Computed properties of TaMo3Ni2 (Fmm2)

This crystal was derived from W2Co (I4/mcm) by replacing Co by Ni, then replacing 25% of the W by Ta in an ordered pattern, then replacing W by Mo.

Method
Structure relaxed by r2SCAN in our DFT code. Relaxed separately: the hybrid HSE06 (our DFT code) and PBEsol (our DFT code).

Computing times, on virtual CPUs of a shared AMD EPYC server
Method | k-points | One run
r2SCAN (our DFT code) | 9×9×9 | 1.8 min on 1 CPU
PBEsol (our DFT code) | 9×9×9 | 63 s on 1 CPU
r2SCAN (our DFT code, second run) | 9×9×9 | 70 s on 1 CPU
HSE06 (our DFT code) | 7×7×7 | 66 s on 4 CPUs
HISS (our DFT code) | 7×7×7 | 73 s on 4 CPUs
RPA@r2SCAN (VASP) | n/a | not given
PBEsol+DMFT (w2dynamics) | 8×8×8 | not given
One run is the wall time to compute the 6-atom cell from scratch, at fixed geometry with those k-points, plus any analysis of its bands, orbitals and charges, which differs between methods. The RPA's time for a cell covers about twenty starts of its program, on the primitive cell and several k-meshes, which count as one run. DMFT's k-points and times are for primitive cells, which can have fewer atoms, and one run covers its bands and all the iterations of its loop.

The properties listed below are for a state with no moment on Ni. HSE06 tends to make a metal's bands too wide and its moments too large, so a GGA is often nearer to measurement. The density of states is a broadened average over interpolated bands, and can be 20% or more from the value at the Fermi level itself.

Properties
Formation energy (eV/atom): r2SCAN gives −0.002, HSE06 gives 0.105, PBEsol gives −0.037
Volume per atom (Å³): r2SCAN gives 14.30, HSE06 gives 14.16, PBEsol gives 14.08
Bulk modulus (GPa): HSE06 gives 258, PBEsol gives 263
Density of states at E_F (states/eV per atom): r2SCAN gives 0.89, HSE06 gives 0.59, PBEsol gives 0.95
Shear modulus (GPa): HSE06 gives 122, PBEsol gives 113
Debye temperature from elasticity (K): HSE06 gives 449, PBEsol gives 432

It has no band gap in r2SCAN, and the states at the Fermi level are mainly Mo d and Ni d. It has none in HSE06 or HISS either. The machine-learned potential SevenNet-l3i5 disagrees on the shear modulus, giving 37 GPa. Dynamical mean-field theory (PBEsol+DMFT in w2dynamics; U = 3.2 eV and J = 0.53 eV on Mo d; U = 8.5 eV and J = 0.93 eV on Ni d) describes the paramagnet at 600 K. Such results depend on U and J. The paramagnet is a Fermi liquid. It has a mass enhancement of 1.2 and no large unscreened d moment.

Stability
At 0 K, r2SCAN finds no imaginary vibration at the zone centre. The RPA's numerical error is about 5 meV per atom in a crystal with a clear gap and 15 in one without, or at times three times that, so it doesn't resolve smaller differences. Its formation energies count from magnetic elements whose own energies can be 0.1 to 0.2 eV per atom off. In RPA@r2SCAN (VASP), at the r2SCAN geometry, this crystal's formation energy from the elements is 0.015 eV/atom.

Structure
The crystal is orthorhombic (Fmm2). Its primitive cell in POSCAR format:
TaMo3Ni2
1.0
-2.979 2.979 2.3789
2.979 -2.979 2.3789
3.0277 3.0277 -2.3789
Ni Ta Mo
2 1 3
Direct
0.7508 0.7508 0.0015
0.2508 0.2508 0.0015
0.157 0.657 0.814
0.8408 0.3408 0.1817
0.6543 0.8463 0.5006
0.3463 0.1543 0.5006